Magnetic moments of Ba5Ni2V3O14 (P-3m1)

The starting structure is that of Ba5V5O14 (P-3m1), with the V on one of its sites replaced by Ni.

VASP relaxed the atoms and the lattice in PBE+U, with PBE PAW potentials (O, V_pv, Ni_pv, Ba_sv_GW), a 520 eV cutoff, Gaussian smearing of 0.05 eV, U = 3.25 eV on V d, U = 6.2 eV on Ni d and 5×5×2 k-points along the computed cell's own vectors. r2SCAN was run once at that geometry, with no U, from the same starting spins. The spins are collinear and spin–orbit coupling is left out, so no moment has an orbital part. An atom's moment is the part within a sphere round it, so the atoms' moments needn't add up to the cell's. In a test, such moments on V to Ni lay typically 0.2 to 0.4 μB from measured ordered moments. In a test, a search of spin orders like the one below ended with antiparallel spins for three in four known antiferromagnets, and with parallel ones for seven in eight ferromagnets.

Computing times, on virtual CPUs of a shared server
Method | k-points | Work | Runs | Total CPU time
PBE+U (VASP) | 5×5×2 | 1 cell of 24 atoms, relaxed | 10 | 6.3 h
r2SCAN (VASP) | 5×5×2 | 1 cell of 24 atoms, fixed geometry | 1 | 1.8 h
A total includes any relaxation, mostly from another method's geometry, and further runs for band edges, spin states, other properties or references, whose cells and meshes can differ.

The PBE+U formation energy is against the pure elements, each relaxed by the same method but with no U on V or Ni. It includes the fitted corrections of Wang et al. (2021) that the Materials Project uses: −0.687 eV for each O, −1.700 eV for each V and −2.541 eV for each Ni. In a test on known compounds, such values lay typically 0.05 eV per atom from measured enthalpies, and over 0.18 in one case of ten. It doesn't show whether the crystal is stable against other compounds.

Property | Method and value
Net spin moment of the 24-atom cell | PBE+U gives 5.00 μB, r2SCAN gives 5.00 μB
Formation energy | PBE+U gives −2.692 eV/atom
Volume | PBE+U gives 14.99 Å³ per atom

In PBE+U the state given has parallel spins, and a gap at the computed k-points. Its spins started with sizes of 3 μB on V and 3 μB on Ni. The crystal was first relaxed from a start with parallel spins, and two other patterns of signs were then tried at that geometry. The first state is the one given. The nearest other had antiparallel spins that don't cancel, with a net moment of 3.00 μB for this cell, and lay 88 meV per atom of Ni or V above it. An order that wasn't tried may lie lower. The relaxation kept the symmetry of the atoms and their starting spins. Any distortions of under 0.02 Å were then averaged out.

The crystal is trigonal (P-3m1). Its 24-atom cell in extended XYZ format, in Å:
24
Lattice="5.8523 0 0 -2.9261 5.0682 0 0 0 12.1273" pbc="T T T"
O 4.501 0.78 10.916
O 2.926 3.508 10.916
O 1.351 0.78 10.916
O 1.575 4.288 1.211
O 0 1.56 1.211
O -1.575 4.288 1.211
O 4.355 0.865 3.881
O 2.926 3.339 3.881
O 1.497 0.865 3.881
O 1.429 4.204 8.247
O 0 3.379 5.921
O 2.926 1.689 6.207
O 0 1.729 8.247
O -1.429 4.204 8.247
V 0 0 0
V 2.926 1.689 4.497
V 0 3.379 7.63
Ni 0 0 9.556
Ni 0 0 2.571
Ba 2.926 1.689 0.834
Ba 0 3.379 11.294
Ba 2.926 1.689 9.037
Ba 0 3.379 3.09
Ba 0 0 6.064

Spin moments in μB, in the same order of atoms:
PBE+U: 0.04 0.04 0.04 0.04 0.04 0.04 0.01 0.01 0.01 0.01 0.00 0.00 0.01 0.01 0.98 0.07 0.07 1.76 1.76 0.01 0.01 0.00 0.00 0.00
r2SCAN: 0.07 0.07 0.07 0.07 0.07 0.07 0.02 0.02 0.02 0.02 −0.01 −0.01 0.02 0.02 0.94 0.09 0.09 1.60 1.60 0.01 0.01 0.00 0.00 0.00